Relaxed structures: Ba2AlTaO6

In Ba2AlTaO6, one Al atom in 4 was replaced by Zn, Cd or Hf. All runs used one cell of 40 atoms, in which the atoms and the lattice relaxed.

Zn substituting for Al in Ba2AlTaO6 (Fm-3m), 1 in 4, spin-polarized, relaxed in PBEsol:
{"group": "Pm-3m", "cell": {"a": 7.978}, "sites": [["Al", "3c", 0, 0.5, 0.5], ["Ba", "8g", 0.2497, 0.2497, 0.2497], ["O", "6e", 0, 0, 0.2557], ["O", "6f", 0.2483, 0.5, 0.5], ["O", "12h", 0, 0.253, 0.5], ["Ta", "1b", 0.5, 0.5, 0.5], ["Ta", "3d", 0, 0, 0.5], ["Zn", "1a", 0, 0, 0]]}

Cd substituting for Al in Ba2AlTaO6 (Fm-3m), 1 in 4, spin-polarized, relaxed in PBEsol:
{"group": "Pm-3m", "cell": {"a": 8.038}, "sites": [["Al", "3c", 0, 0.5, 0.5], ["Ba", "8g", 0.2517, 0.2517, 0.2517], ["Cd", "1a", 0, 0, 0], ["O", "6e", 0, 0, 0.2624], ["O", "6f", 0.2495, 0.5, 0.5], ["O", "12h", 0, 0.2531, 0.5], ["Ta", "1b", 0.5, 0.5, 0.5], ["Ta", "3d", 0, 0, 0.5]]}

Hf substituting for Al in Ba2AlTaO6 (Fm-3m), 1 in 4, spin-polarized, relaxed in PBEsol:
{"group": "Pm-3m", "cell": {"a": 8.023}, "sites": [["Al", "3c", 0, 0.5, 0.5], ["Ba", "8g", 0.2537, 0.2537, 0.2537], ["Hf", "1a", 0, 0, 0], ["O", "6e", 0, 0, 0.2547], ["O", "6f", 0.2485, 0.5, 0.5], ["O", "12h", 0, 0.2529, 0.5], ["Ta", "1b", 0.5, 0.5, 0.5], ["Ta", "3d", 0, 0, 0.5]]}
